Relaxed structures: Sr2RhPd3In4

In Sr2RhPd3In4, one In atom in 12 (site 2 of 3) was replaced by Cd or Hg. All runs used one cell of 30 atoms, in which the atoms and the lattice relaxed.

Sr2RhPd3In4 (C222), relaxed in r2SCAN:
{"group": "C222", "cell": {"a": 6.477, "b": 6.501, "c": 10.974}, "sites": [["In", "2c", 0, 0.5, 0.5], ["In", "2d", 0, 0, 0.5], ["In", "4k", 0.25, 0.25, 0.877], ["Pd", "2b", 0, 0.5, 0], ["Pd", "4k", 0.25, 0.25, 0.6345], ["Rh", "2a", 0, 0, 0], ["Sr", "4k", 0.25, 0.25, 0.239]]}

Sr2RhPd3In4 (C222), relaxed in PBEsol:
{"group": "C222", "cell": {"a": 6.377, "b": 6.411, "c": 11.019}, "sites": [["In", "2c", 0, 0.5, 0.5], ["In", "2d", 0, 0, 0.5], ["In", "4k", 0.25, 0.25, 0.8751], ["Pd", "2b", 0, 0.5, 0], ["Pd", "4k", 0.25, 0.25, 0.6356], ["Rh", "2a", 0, 0, 0], ["Sr", "4k", 0.25, 0.25, 0.2397]]}

Sr2RhPd3In4 (C222), relaxed in HSE06:
{"group": "C222", "cell": {"a": 6.496, "b": 6.519, "c": 10.981}, "sites": [["In", "2c", 0, 0.5, 0.5], ["In", "2d", 0, 0, 0.5], ["In", "4k", 0.25, 0.25, 0.8781], ["Pd", "2b", 0, 0.5, 0], ["Pd", "4k", 0.25, 0.25, 0.6351], ["Rh", "2a", 0, 0, 0], ["Sr", "4k", 0.25, 0.25, 0.2383]]}

Cd substituting for In (site 2 of 3) in Sr2RhPd3In4 (C222), 1 in 12, relaxed in r2SCAN:
{"group": "C222", "cell": {"a": 6.457, "b": 19.442, "c": 11.027}, "sites": [["Cd", "2d", 0, 0, 0.5], ["In", "2c", 0, 0.5, 0.5], ["In", "4h", 0, 0.1651, 0.5], ["In", "4h", 0, 0.333, 0.5], ["In", "4k", 0.25, 0.25, 0.1244], ["In", "8l", 0.2497, 0.0836, 0.8774], ["Pd", "2b", 0, 0.5, 0], ["Pd", "4g", 0, 0.1673, 0], ["Pd", "4k", 0.25, 0.25, 0.3659], ["Pd", "8l", 0.2461, 0.4159, 0.6364], ["Rh", "2a", 0, 0, 0], ["Rh", "4g", 0, 0.3329, 0], ["Sr", "4k", 0.25, 0.25, 0.7602], ["Sr", "8l", 0.2497, 0.417, 0.2398]]}

Cd substituting for In (site 2 of 3) in Sr2RhPd3In4 (C222), 1 in 12, relaxed in PBEsol:
{"group": "C222", "cell": {"a": 6.346, "b": 19.122, "c": 11.107}, "sites": [["Cd", "2d", 0, 0, 0.5], ["In", "2c", 0, 0.5, 0.5], ["In", "4h", 0, 0.164, 0.5], ["In", "4h", 0, 0.334, 0.5], ["In", "4k", 0.25, 0.25, 0.1296], ["In", "8l", 0.2498, 0.0844, 0.8769], ["Pd", "2b", 0, 0.5, 0], ["Pd", "4g", 0, 0.169, 0], ["Pd", "4k", 0.25, 0.25, 0.3671], ["Pd", "8l", 0.246, 0.4165, 0.6391], ["Rh", "2a", 0, 0, 0], ["Rh", "4g", 0, 0.3311, 0], ["Sr", "4k", 0.25, 0.25, 0.7573], ["Sr", "8l", 0.2497, 0.0823, 0.2398]]}

Cd substituting for In (site 2 of 3) in Sr2RhPd3In4 (C222), 1 in 12, relaxed in HSE06:
{"group": "C222", "cell": {"a": 6.478, "b": 19.52, "c": 11.031}, "sites": [["Cd", "2d", 0, 0, 0.5], ["In", "2c", 0, 0.5, 0.5], ["In", "4h", 0, 0.1652, 0.5], ["In", "4h", 0, 0.3329, 0.5], ["In", "4k", 0.25, 0.25, 0.123], ["In", "8l", 0.2497, 0.0835, 0.8787], ["Pd", "2b", 0, 0.5, 0], ["Pd", "4g", 0, 0.1672, 0], ["Pd", "4k", 0.25, 0.25, 0.3651], ["Pd", "8l", 0.2454, 0.4156, 0.6372], ["Rh", "2a", 0, 0, 0], ["Rh", "4g", 0, 0.3329, 0], ["Sr", "4k", 0.25, 0.25, 0.7612], ["Sr", "8l", 0.2497, 0.417, 0.239]]}

Hg substituting for In (site 2 of 3) in Sr2RhPd3In4 (C222), 1 in 12, relaxed in r2SCAN:
{"group": "C222", "cell": {"a": 6.459, "b": 19.447, "c": 11.03}, "sites": [["Hg", "2d", 0, 0, 0.5], ["In", "2c", 0, 0.5, 0.5], ["In", "4h", 0, 0.1657, 0.5], ["In", "4h", 0, 0.3329, 0.5], ["In", "4k", 0.25, 0.25, 0.1244], ["In", "8l", 0.2499, 0.4163, 0.8778], ["Pd", "2b", 0, 0.5, 0], ["Pd", "4g", 0, 0.1674, 0], ["Pd", "4k", 0.25, 0.25, 0.3657], ["Pd", "8l", 0.2438, 0.415, 0.6372], ["Rh", "2a", 0, 0, 0], ["Rh", "4g", 0, 0.3326, 0], ["Sr", "4k", 0.25, 0.25, 0.7603], ["Sr", "8l", 0.2495, 0.0827, 0.241]]}

Hg substituting for In (site 2 of 3) in Sr2RhPd3In4 (C222), 1 in 12, relaxed in PBEsol:
{"group": "C222", "cell": {"a": 6.351, "b": 19.123, "c": 11.104}, "sites": [["Hg", "2d", 0, 0, 0.5], ["In", "2c", 0, 0.5, 0.5], ["In", "4h", 0, 0.164, 0.5], ["In", "4h", 0, 0.3341, 0.5], ["In", "4k", 0.25, 0.25, 0.1307], ["In", "8l", 0.2498, 0.4152, 0.8778], ["Pd", "2b", 0, 0.5, 0], ["Pd", "4g", 0, 0.1696, 0], ["Pd", "4k", 0.25, 0.25, 0.3679], ["Pd", "8l", 0.2438, 0.4159, 0.6403], ["Rh", "2a", 0, 0, 0], ["Rh", "4g", 0, 0.3304, 0], ["Sr", "4k", 0.25, 0.25, 0.7568], ["Sr", "8l", 0.2488, 0.0818, 0.2407]]}

Hg substituting for In (site 2 of 3) in Sr2RhPd3In4 (C222), 1 in 12, relaxed in HSE06:
{"group": "C222", "cell": {"a": 6.474, "b": 19.504, "c": 11.051}, "sites": [["Hg", "2d", 0, 0, 0.5], ["In", "2c", 0, 0.5, 0.5], ["In", "4h", 0, 0.1652, 0.5], ["In", "4h", 0, 0.3332, 0.5], ["In", "4k", 0.25, 0.25, 0.1242], ["In", "8l", 0.2498, 0.4161, 0.8796], ["Pd", "2b", 0, 0.5, 0], ["Pd", "4g", 0, 0.1678, 0], ["Pd", "4k", 0.25, 0.25, 0.3657], ["Pd", "8l", 0.2432, 0.415, 0.6387], ["Rh", "2a", 0, 0, 0], ["Rh", "4g", 0, 0.3321, 0], ["Sr", "4k", 0.25, 0.25, 0.7605], ["Sr", "8l", 0.2492, 0.0825, 0.2401]]}
